Relaxed structures: Cu2HgSiS4

In Cu2HgSiS4, one Hg atom in 4 was replaced by Ti, Cr or Pd. All runs used one cell of 32 atoms, in which the atoms and the lattice relaxed.

Ti substituting for Hg in Cu2HgSiS4 (Pmn21), 1 in 4, spin-polarized, relaxed in r2SCAN:
32
Lattice="0 -6.4296 6.2352 0 6.4351 6.2409 -7.6113 0.0027 6.238" pbc="T T T"
S 0 1.93 2.134
Cu -1.901 1.139 3.13
Hg 0 -2.21 3.151
S -3.788 -1.845 5.237
S -1.698 1.011 5.408
S 0 4.107 5.542
S 0 -2.301 5.701
Si 0 -4.389 6.216
Cu -5.753 -1.148 6.217
Si 0 2.066 6.19
Cu -1.879 -1.119 6.292
Hg -3.798 2.237 6.284
S 0 1.885 8.329
S -5.509 -1.004 8.5
S -2.102 5.429 8.503
S -2.086 -1.05 8.561
S -3.825 -4.13 8.821
S -3.786 2.303 8.824
Ti 0 -2.222 9.262
Si -3.824 -2.04 9.341
Si -3.787 4.392 9.344
Cu -5.711 1.141 9.368
Cu -1.889 1.108 9.37
S -3.823 -1.842 11.475
S -5.915 -5.408 11.648
S -5.914 1.014 11.646
S -1.697 1.024 11.651
Cu -5.732 -1.116 12.53
Cu -1.858 -1.145 12.455
Hg -3.814 2.24 12.522
S -5.525 -1.047 14.799
Cu -5.722 1.111 15.608

Ti substituting for Hg in Cu2HgSiS4 (Pmn21), 1 in 4, spin-polarized, relaxed in PBEsol:
32
Lattice="0 -6.3649 6.1775 0 6.3788 6.1919 -7.5522 0.0069 6.1847" pbc="T T T"
S 0 1.932 2.144
Hg 0 -2.192 3.111
Cu -1.884 1.14 3.103
S -3.759 -1.806 5.223
S -1.702 0.99 5.358
S 0 4.097 5.449
S 0 -2.249 5.639
Si 0 -4.342 6.149
Si 0 2.052 6.125
Cu -5.723 -1.14 6.161
Hg -3.769 2.23 6.231
Cu -1.856 -1.107 6.252
S 0 1.867 8.272
S -5.48 -0.965 8.414
S -2.073 5.407 8.421
S -2.036 -1.042 8.495
S -3.804 -4.113 8.747
S -3.748 2.259 8.754
Ti 0 -2.198 9.162
Si -3.802 -2.018 9.27
Cu -5.668 1.147 9.288
Cu -1.869 1.093 9.288
Si -3.751 4.354 9.278
S -3.794 -1.799 11.407
S -5.852 -5.364 11.538
S -5.85 0.997 11.542
S -1.7 1.008 11.545
Cu -1.83 -1.133 12.346
Cu -5.696 -1.1 12.437
Hg -3.783 2.237 12.416
S -5.517 -1.035 14.679
Cu -5.683 1.1 15.473

Ti substituting for Hg in Cu2HgSiS4 (Pmn21), 1 in 4, spin-polarized, relaxed in r2SCAN+rVV10:
32
Lattice="0 -6.3929 6.213 0 6.4013 6.2218 -7.5807 0.0042 6.2174" pbc="T T T"
S 0 1.916 2.13
Hg 0 -2.193 3.145
Cu -1.894 1.136 3.122
S -3.772 -1.83 5.222
S -1.694 1.004 5.388
S 0 4.093 5.516
S 0 -2.281 5.681
Si 0 -4.366 6.193
Cu -5.732 -1.145 6.199
Si 0 2.057 6.168
Cu -1.872 -1.114 6.274
Hg -3.781 2.224 6.267
S 0 1.877 8.304
S -5.492 -0.992 8.467
S -2.077 -1.038 8.53
S -2.089 5.405 8.472
S -3.811 -4.112 8.792
S -3.77 2.285 8.796
Ti 0 -2.205 9.224
Si -3.811 -2.027 9.311
Cu -5.687 1.14 9.339
Cu -1.879 1.106 9.342
Si -3.769 4.37 9.315
S -3.809 -1.826 11.44
S -5.886 -5.379 11.605
S -5.886 1.008 11.605
S -1.695 1.018 11.61
Cu -1.849 -1.14 12.417
Cu -5.709 -1.11 12.492
Hg -3.799 2.228 12.484
S -5.504 -1.034 14.748
Cu -5.701 1.11 15.56

Ti substituting for Hg in Cu2HgSiS4 (Pmn21), 1 in 4, spin-polarized, relaxed in HSE06:
32
Lattice="0 -6.5028 6.2651 0 6.5035 6.2659 -7.6391 0.0004 6.2655" pbc="T T T"
S 0 1.961 2.122
Hg 0 -2.25 3.148
Cu -1.911 1.15 3.147
S -3.804 -1.902 5.246
S -1.705 1.043 5.458
S 0 4.121 5.572
S 0 -2.361 5.698
Si 0 -4.433 6.247
Si 0 2.089 6.225
Cu -5.772 -1.161 6.25
Cu -1.886 -1.136 6.314
Hg -3.815 2.269 6.287
S 0 1.926 8.361
S -2.109 -1.072 8.615
S -5.533 -1.041 8.572
S -2.107 5.462 8.572
S -3.833 -4.146 8.826
S -3.806 2.357 8.827
Ti 0 -2.256 9.309
Si -3.837 -2.074 9.378
Cu -1.906 1.125 9.411
Cu -5.728 1.151 9.413
Si -3.802 4.429 9.379
S -3.835 -1.901 11.511
S -5.936 -5.454 11.725
S -5.935 1.043 11.724
S -1.703 1.049 11.726
Cu -1.867 -1.16 12.516
Cu -5.753 -1.135 12.579
Hg -3.824 2.269 12.552
S -5.53 -1.072 14.88
Cu -5.733 1.125 15.677

Cr substituting for Hg in Cu2HgSiS4 (Pmn21), 1 in 4, spin-polarized, relaxed in r2SCAN:
32
Lattice="0 -6.3536 6.2267 0 6.3934 6.2679 -7.6253 0.0199 6.2473" pbc="T T T"
S 0 2.033 2.126
Hg 0 -2.196 3.129
Cu -1.864 1.153 3.119
S -3.787 -1.803 5.241
S -1.696 1.044 5.407
S 0 4.151 5.586
S 0 -2.217 5.658
Si 0 -4.29 6.197
Cu -5.74 -1.107 6.233
Si 0 2.097 6.19
Cu -1.88 -1.079 6.306
Hg -3.805 2.227 6.318
S 0 1.873 8.329
S -5.512 -0.966 8.507
S -2.113 5.407 8.528
S -2.068 -1.116 8.581
S -3.854 -4.111 8.836
S -3.771 2.262 8.856
Cr 0 -2.144 9.334
Si -3.846 -2.022 9.36
Cu -1.871 1.041 9.373
Cu -5.761 1.173 9.366
Si -3.78 4.351 9.381
S -3.838 -1.783 11.489
S -5.931 -5.303 11.646
S -5.929 1.063 11.654
S -1.695 1.07 11.667
Cu -1.886 -1.087 12.481
Cu -5.745 -1.059 12.554
Hg -3.82 2.247 12.565
S -5.557 -1.096 14.829
Cu -5.754 1.061 15.621

Cr substituting for Hg in Cu2HgSiS4 (Pmn21), 1 in 4, spin-polarized, relaxed in PBEsol:
32
Lattice="0 -6.2959 6.1725 0 6.3421 6.2203 -7.5499 0.0231 6.1964" pbc="T T T"
S 0 2.036 2.13
Hg 0 -2.185 3.099
Cu -1.841 1.154 3.094
S -3.751 -1.773 5.219
S -1.698 1.025 5.357
S 0 4.149 5.522
S 0 -2.17 5.603
Si 0 -4.247 6.139
Si 0 2.087 6.134
Cu -5.687 -1.092 6.184
Cu -1.86 -1.066 6.262
Hg -3.771 2.225 6.264
S 0 1.856 8.279
S -5.474 -0.932 8.429
S -2.008 -1.113 8.513
S -2.076 5.387 8.453
S -3.818 -4.1 8.755
S -3.732 2.219 8.779
Cr 0 -2.139 9.286
Si -3.807 -2.003 9.281
Cu -1.853 1.022 9.291
Cu -5.709 1.178 9.291
Si -3.743 4.316 9.305
S -3.799 -1.75 11.416
S -5.853 -5.264 11.535
S -5.852 1.048 11.553
S -1.696 1.055 11.559
Cu -1.863 -1.068 12.381
Cu -5.689 -1.043 12.459
Hg -3.779 2.248 12.461
S -5.542 -1.09 14.709
Cu -5.697 1.045 15.487

Cr substituting for Hg in Cu2HgSiS4 (Pmn21), 1 in 4, spin-polarized, relaxed in r2SCAN+rVV10:
32
Lattice="0 -6.3156 6.2066 0 6.3572 6.2497 -7.5944 0.0208 6.2282" pbc="T T T"
S 0 2.024 2.121
Hg 0 -2.182 3.122
Cu -1.855 1.149 3.111
S -3.771 -1.788 5.227
S -1.693 1.037 5.386
S 0 -2.194 5.639
S 0 4.136 5.564
Si 0 -4.262 6.176
Cu -5.716 -1.103 6.217
Si 0 2.087 6.17
Cu -1.874 -1.073 6.29
Hg -3.789 2.213 6.304
S 0 1.861 8.304
S -5.495 -0.956 8.477
S -2.1 5.381 8.498
S -2.058 -1.109 8.551
S -3.841 -4.096 8.809
S -3.754 2.24 8.831
Cr 0 -2.123 9.306
Si -3.833 -2.01 9.332
Cu -1.861 1.034 9.347
Cu -5.739 1.17 9.339
Si -3.761 4.326 9.353
S -3.823 -1.767 11.455
S -5.902 -5.271 11.607
S -5.901 1.057 11.614
S -1.692 1.065 11.628
Cu -1.878 -1.082 12.445
Cu -5.72 -1.052 12.518
Hg -3.805 2.234 12.532
S -5.536 -1.088 14.78
Cu -5.734 1.055 15.576

Cr substituting for Hg in Cu2HgSiS4 (Pmn21), 1 in 4, spin-polarized, relaxed in HSE06:
32
Lattice="0 -6.4229 6.2571 0 6.46 6.2954 -7.6573 0.0186 6.2762" pbc="T T T"
S 0 2.071 2.109
Hg 0 -2.228 3.119
Cu -1.88 1.169 3.139
S -3.801 -1.858 5.253
S -1.702 1.074 5.457
S 0 4.168 5.617
S 0 -2.273 5.65
Si 0 -4.329 6.222
Si 0 2.119 6.227
Cu -5.76 -1.121 6.266
Cu -1.883 -1.099 6.33
Hg -3.82 2.259 6.326
S 0 1.917 8.362
S -2.093 -1.14 8.641
S -5.536 -1 8.579
S -2.121 5.441 8.598
S -3.87 -4.128 8.845
S -3.787 2.313 8.864
Cr 0 -2.172 9.374
Si -3.865 -2.058 9.402
Cu -1.884 1.062 9.421
Cu -5.777 1.187 9.415
Si -3.792 4.383 9.421
S -3.856 -1.839 11.529
S -5.954 -5.345 11.728
S -5.955 1.093 11.734
S -1.703 1.097 11.747
Cu -1.897 -1.102 12.542
Cu -5.774 -1.081 12.606
Hg -3.837 2.278 12.603
S -5.564 -1.122 14.917
Cu -5.773 1.08 15.697

Pd substituting for Hg in Cu2HgSiS4 (Pmn21), 1 in 4, relaxed in r2SCAN:
32
Lattice="0 -6.2897 6.1954 0 6.4228 6.332 -7.59 0.0666 6.2637" pbc="T T T"
S 0 1.958 2.03
Hg 0 -2.142 3.093
Cu -1.818 1.21 3.135
S -3.765 -1.733 5.236
S -1.692 1.108 5.436
S 0 -2.15 5.627
S 0 4.271 5.692
Si 0 -4.237 6.095
Si 0 2.181 6.216
Cu -5.697 -1.032 6.263
Cu -1.86 -1.023 6.355
Hg -3.811 2.287 6.361
S 0 1.957 8.354
S -5.449 -0.863 8.525
S -1.952 -1.093 8.631
S -2.141 5.494 8.593
S -3.833 -4.017 8.824
S -3.757 2.339 8.893
Cu -1.876 1.074 9.349
Si -3.766 -1.92 9.365
Cu -5.772 1.277 9.398
Si -3.824 4.436 9.433
Pd 0 -2.496 9.591
S -3.825 -1.667 11.5
S -5.885 -5.187 11.575
S -1.705 1.169 11.643
S -5.898 1.174 11.699
Cu -1.893 -0.965 12.526
Cu -5.73 -0.957 12.618
Hg -3.779 2.354 12.625
S -5.638 -1.026 14.895
Cu -5.714 1.14 15.613

Pd substituting for Hg in Cu2HgSiS4 (Pmn21), 1 in 4, relaxed in PBEsol:
32
Lattice="0 -6.2388 6.139 0 6.3713 6.2748 -7.5238 0.0662 6.2069" pbc="T T T"
S 0 1.962 2.059
Hg 0 -2.153 3.068
Cu -1.816 1.195 3.106
S -3.734 -1.713 5.215
S -1.691 1.077 5.377
S 0 -2.116 5.577
S 0 4.263 5.618
Si 0 -4.209 6.061
Si 0 2.172 6.144
Cu -5.647 -1.02 6.213
Cu -1.844 -1.021 6.293
Hg -3.765 2.27 6.295
S 0 1.922 8.293
S -5.426 -0.846 8.446
S -1.919 -1.079 8.545
S -2.098 5.459 8.514
S -3.8 -4.015 8.738
S -3.724 2.29 8.806
Si -3.739 -1.912 9.281
Cu -1.861 1.062 9.269
Cu -5.708 1.262 9.313
Si -3.785 4.394 9.349
Pd 0 -2.362 9.452
S -3.79 -1.647 11.422
S -5.817 -5.159 11.468
S -1.707 1.146 11.536
S -5.833 1.143 11.584
Cu -1.877 -0.953 12.419
Cu -5.68 -0.955 12.5
Hg -3.758 2.336 12.502
S -5.605 -1.013 14.752
Cu -5.663 1.129 15.476

Pd substituting for Hg in Cu2HgSiS4 (Pmn21), 1 in 4, relaxed in r2SCAN+rVV10:
32
Lattice="0 -6.2502 6.1721 0 6.3896 6.3153 -7.5551 0.0697 6.2437" pbc="T T T"
S 0 1.945 2.023
Hg 0 -2.123 3.081
Cu -1.808 1.206 3.13
S -3.745 -1.717 5.221
S -1.688 1.103 5.417
S 0 -2.124 5.604
S 0 4.261 5.671
Si 0 -4.208 6.069
Cu -5.668 -1.023 6.245
Si 0 2.176 6.195
Cu -1.852 -1.015 6.339
Hg -3.794 2.274 6.349
S 0 1.951 8.33
S -5.425 -0.848 8.493
S -1.934 -1.086 8.602
S -2.13 5.472 8.565
S -3.816 -3.999 8.796
S -3.739 2.321 8.868
Si -3.749 -1.906 9.335
Cu -1.865 1.07 9.319
Cu -5.747 1.276 9.374
Si -3.806 4.414 9.407
Pd 0 -2.469 9.554
S -5.853 -5.151 11.529
S -3.81 -1.647 11.465
S -1.702 1.169 11.6
S -5.867 1.172 11.661
Cu -1.887 -0.954 12.488
Cu -5.703 -0.946 12.582
Hg -3.761 2.344 12.592
S -5.621 -1.017 14.846
Cu -5.69 1.14 15.563

Pd substituting for Hg in Cu2HgSiS4 (Pmn21), 1 in 4, relaxed in HSE06:
32
Lattice="0 -6.3366 6.2224 0 6.4814 6.3704 -7.6117 0.0724 6.2964" pbc="T T T"
S 0 2.02 1.999
Hg 0 -2.164 3.084
Cu -1.808 1.216 3.15
S -3.765 -1.76 5.246
S -1.698 1.162 5.486
S 0 -2.166 5.612
S 0 4.298 5.71
Si 0 -4.234 6.078
Cu -5.706 -1.03 6.287
Si 0 2.21 6.263
Cu -1.862 -1.015 6.401
Hg -3.826 2.347 6.388
S 0 2.011 8.389
S -5.464 -0.885 8.589
S -1.948 -1.146 8.716
S -2.147 5.524 8.663
S -3.85 -4.026 8.842
S -3.761 2.383 8.916
Si -3.786 -1.95 9.414
Cu -1.875 1.072 9.401
Cu -5.804 1.289 9.446
Si -3.826 4.459 9.488
Pd 0 -2.601 9.672
S -3.847 -1.687 11.543
S -5.898 -5.191 11.656
S -1.714 1.218 11.73
S -5.913 1.235 11.782
Cu -1.906 -0.958 12.584
Cu -5.75 -0.942 12.697
Hg -3.786 2.419 12.684
S -5.663 -1.073 15.012
Cu -5.737 1.144 15.697
